Crystal record: InTi3Bi5 (P6/mmm)

The starting structure is a calculated one from the Open Quantum Materials Database.

r2SCAN: meta-GGA DFT (VASP), gave the structure
HSE06: hybrid DFT (VASP), at the r2SCAN geometry
PBEsol: plane-wave DFT (VASP), relaxed for itself
PET-OMat-S: machine-learned potential, relaxed for itself

Computing times, on virtual CPUs of a shared AMD EPYC server
Method | k-points | One run
r2SCAN (VASP) | 7×7×4 | not given
r2SCAN (GPAW) | 7×7×4 | 2.7 min on 8 CPUs
PBEsol (VASP) | 7×7×4 | not given
r2SCAN+rVV10 (VASP) | 7×7×4 | not given
rMS-RPBEl (VASP) | 7×7×4 | not given
HSE06 (VASP) | 6×6×4 | not given
M06-SX (VASP) | 6×6×4 | not given
PET-OMat-S | n/a | under 1 s on 1 CPU
One run is the wall time to compute the 9-atom cell from scratch, at fixed geometry with those k-points, plus any analysis of its bands, orbitals and charges, which differs between methods. HSE06 (VASP) takes its exact exchange from every second k-point along each axis. M06-SX (VASP) takes its exact exchange from every second k-point along each axis.

A machine-learned potential finds that this structure, once disturbed, distorts and gains at least 17 meV per atom. HSE06 tends to make a metal's bands too wide and its moments too large, so a GGA is often nearer to measurement. The density of states is a broadened average over interpolated bands, and can be 20% or more from the value at the Fermi level itself.

The crystal is hexagonal (P6/mmm). Its primitive cell in extended XYZ format, in Å:
9
Lattice="5.7516 0 0 -2.8758 4.981 0 0 0 9.0268" pbc="T T T"
Ti 2.876 0 0
Ti 1.438 2.491 0
Ti -1.438 2.491 0
In 0 0 4.513
Bi 0 0 0
Bi 0 3.321 2.479
Bi 2.876 1.66 6.548
Bi 2.876 1.66 2.479
Bi 0 3.321 6.548

At 0 K, PET-OMat-S finds it unstable, with imaginary vibration at the zone centre (down to 59i cm⁻¹).

Property | r2SCAN | HSE06 | PBEsol | PET-OMat-S
Formation energy (eV/atom) | −0.126 | n/a | −0.117 | −0.095
Volume per atom (Å³) | 28.73 | n/a | 27.11 | 28.43
Density of states at E_F (states/eV per atom) | 0.66 | 0.31 | 0.77 | n/a

It has no band gap in r2SCAN, and the states at the Fermi level are mainly Ti d and Bi p. It has none in HSE06 or M06-SX either. With 9×9×5 k-points in place of 7×7×4, r2SCAN gives a density of states at E_F of 0.58 states/eV per atom.